Ru4BiP (P4mm)

This crystal was modelled from Ru4AsP (P4mm; itself made from Fe2As by substitution) by replacing As by Bi.

Structure relaxed by r2SCAN in the program VASP. Relaxed separately: PBEsol (Quantum ESPRESSO), the machine-learned potential PET-OMat-S and LAK (VASP).

Computing times, on virtual CPUs of a shared Intel Xeon server
Method | k-points | One run
r2SCAN (VASP) | 11×11×7 | not given
r2SCAN (GPAW) | 11×11×7 | 2.3 min on 8 CPUs
PBEsol (Quantum ESPRESSO) | 11×11×7 | not given
LAK (VASP) | 11×11×7 | not given
PET-OMat-S | n/a | under 1 s on 1 CPU
One run is the wall time to compute the 6-atom cell from scratch, at fixed geometry with those k-points, plus any analysis of its bands, orbitals and charges, which differs between methods.

A machine-learned potential finds that this structure, once disturbed, distorts and gains at least 105 meV per atom. The formation energy's elemental references include orthorhombic P. The density of states is a broadened average over interpolated bands, and can be 20% or more from the value at the Fermi level itself.

data_Ru4BiP
_symmetry_space_group_name_H-M 'P4mm'
_symmetry_Int_Tables_number 99
_cell_length_a 3.866
_cell_length_b 3.866
_cell_length_c 6.41
_cell_angle_alpha 90
_cell_angle_beta 90
_cell_angle_gamma 90
loop_
_atom_site_label
_atom_site_fract_x
_atom_site_fract_y
_atom_site_fract_z
P1 0 0 0.7485
Bi1 0.5 0.5 0.2669
Ru1 0 0 0.4036
Ru2 0.5 0.5 0.6745
Ru3 0 0.5 0.9533

At 0 K, PET-OMat-S finds it unstable, with imaginary vibration in a supercell of 48 atoms (down to 70i cm⁻¹). In r2SCAN it is unstable against its elements.

Property | Method and value
Formation energy (eV/atom) | r2SCAN gives 0.210, PBEsol gives 0.222, PET-OMat-S gives 0.246, LAK gives 0.203
Volume per atom (Å³) | r2SCAN gives 15.97, PBEsol gives 15.66, PET-OMat-S gives 16.33, LAK gives 16.75
Bulk modulus (GPa) | PET-OMat-S gives 147
Density of states at E_F (states/eV per atom) | r2SCAN gives 0.83, PBEsol gives 0.94, LAK gives 0.88

It has no band gap in r2SCAN, and the states at the Fermi level are mainly Ru d.